Relaxed structures: BaIrGe3

In BaIrGe3, every Ir atom was replaced by Rh, Pd or Au. Each began in the structure of BaIrGe3, and the atoms and the lattice relaxed within its symmetry.

BaIrGe3 (I4mm), relaxed in MS-B86bl (VASP):
{"group": "I4mm", "cell": {"a": 4.543, "c": 10.245}, "sites": [["Ba", "2a", 0, 0, 0.9998], ["Ge", "2a", 0, 0, 0.4115], ["Ge", "4b", 0, 0.5, 0.2526], ["Ir", "2a", 0, 0, 0.651]]}

BaIrGe3 (I4mm), relaxed in vdW-DF-C09 (SIESTA):
{"group": "I4mm", "cell": {"a": 4.565, "c": 10.21}, "sites": [["Ba", "2a", 0, 0, 0.0008], ["Ge", "2a", 0, 0, 0.4094], ["Ge", "4b", 0, 0.5, 0.2535], ["Ir", "2a", 0, 0, 0.6505]]}

BaRhGe3 (I4mm), relaxed in MS-B86bl (VASP):
{"group": "I4mm", "cell": {"a": 4.529, "c": 10.295}, "sites": [["Ba", "2a", 0, 0, 0.0007], ["Ge", "2a", 0, 0, 0.4098], ["Ge", "4b", 0, 0.5, 0.2529], ["Rh", "2a", 0, 0, 0.6512]]}

BaRhGe3 (I4mm), relaxed in vdW-DF-C09 (SIESTA):
{"group": "I4mm", "cell": {"a": 4.543, "c": 10.24}, "sites": [["Ba", "2a", 0, 0, 0.0022], ["Ge", "2a", 0, 0, 0.4074], ["Ge", "4b", 0, 0.5, 0.2538], ["Rh", "2a", 0, 0, 0.6504]]}

BaPdGe3 (I4mm), relaxed in MS-B86bl (VASP):
{"group": "I4mm", "cell": {"a": 4.577, "c": 10.377}, "sites": [["Ba", "2a", 0, 0, 0.0029], ["Ge", "2a", 0, 0, 0.4014], ["Ge", "4b", 0, 0.5, 0.2565], ["Pd", "2a", 0, 0, 0.6504]]}

BaPdGe3 (I4mm), relaxed in vdW-DF-C09 (SIESTA):
{"group": "I4mm", "cell": {"a": 4.585, "c": 10.32}, "sites": [["Ba", "2a", 0, 0, 0.0046], ["Ge", "2a", 0, 0, 0.401], ["Ge", "4b", 0, 0.5, 0.2566], ["Pd", "2a", 0, 0, 0.649]]}

BaAuGe3 (I4mm), relaxed in MS-B86bl (VASP):
{"group": "I4mm", "cell": {"a": 4.672, "c": 10.334}, "sites": [["Au", "2a", 0, 0, 0.6468], ["Ba", "2a", 0, 0, 0.0049], ["Ge", "2a", 0, 0, 0.3948], ["Ge", "4b", 0, 0.5, 0.2605]]}

BaAuGe3 (I4mm), relaxed in vdW-DF-C09 (SIESTA):
{"group": "I4mm", "cell": {"a": 4.693, "c": 10.297}, "sites": [["Au", "2a", 0, 0, 0.6446], ["Ba", "2a", 0, 0, 0.0081], ["Ge", "2a", 0, 0, 0.3917], ["Ge", "4b", 0, 0.5, 0.2616]]}

BaAuGe3 (I4mm), held on the lattice of BaIrGe3, relaxed in r2SCAN (our DFT code):
{"group": "I4mm", "cell": {"a": 4.562, "c": 10.242}, "sites": [["Au", "2a", 0, 0, 0.6444], ["Ba", "2a", 0, 0, 0.0067], ["Ge", "2a", 0, 0, 0.392], ["Ge", "4b", 0, 0.5, 0.2623]]}

BaAuGe3 (I4mm), held on the lattice of BaIrGe3, relaxed in PBEsol (our DFT code):
{"group": "I4mm", "cell": {"a": 4.517, "c": 10.184}, "sites": [["Au", "2a", 0, 0, 0.6433], ["Ba", "2a", 0, 0, 0.0058], ["Ge", "2a", 0, 0, 0.3933], ["Ge", "4b", 0, 0.5, 0.2626]]}

BaAuGe3 (I4mm), held on the lattice of BaIrGe3, relaxed in MS-B86bl (VASP):
{"group": "I4mm", "cell": {"a": 4.543, "c": 10.245}, "sites": [["Au", "2a", 0, 0, 0.6442], ["Ba", "2a", 0, 0, 0.0056], ["Ge", "2a", 0, 0, 0.3942], ["Ge", "4b", 0, 0.5, 0.2618]]}

BaAuGe3 (I4mm), held on the lattice of BaIrGe3, relaxed in vdW-DF-C09 (SIESTA):
{"group": "I4mm", "cell": {"a": 4.565, "c": 10.21}, "sites": [["Au", "2a", 0, 0, 0.6418], ["Ba", "2a", 0, 0, 0.0075], ["Ge", "2a", 0, 0, 0.3924], ["Ge", "4b", 0, 0.5, 0.2629]]}
